Relaxed structures: LaSc3O6

In LaSc3O6, every O atom was replaced by S or Se. Each began in the structure of LaSc3O6, and the atoms and the lattice relaxed within its symmetry.

LaSc3S6 (Imm2), unstable to distortion according to a learned potential, relaxed in PBEsol (VASP):
{"group": "Imm2", "cell": {"a": 6.882, "b": 9.553, "c": 6.579}, "sites": [["La", "2a", 0, 0, 0.0346], ["S", "2a", 0, 0, 0.6176], ["S", "2b", 0, 0.5, 0.3303], ["S", "8e", 0.2329, 0.3273, 0.7695], ["Sc", "2b", 0, 0.5, 0.9417], ["Sc", "4d", 0, 0.2508, 0.499]]}

LaSc3Se6 (Imm2), unstable to distortion according to a learned potential, relaxed in PBEsol (VASP):
{"group": "Imm2", "cell": {"a": 7.247, "b": 10.001, "c": 6.873}, "sites": [["La", "2a", 0, 0, 0.0403], ["Sc", "2b", 0, 0.5, 0.9389], ["Sc", "4d", 0, 0.2509, 0.4976], ["Se", "2a", 0, 0, 0.6212], ["Se", "2b", 0, 0.5, 0.3286], ["Se", "8e", 0.233, 0.3266, 0.769]]}
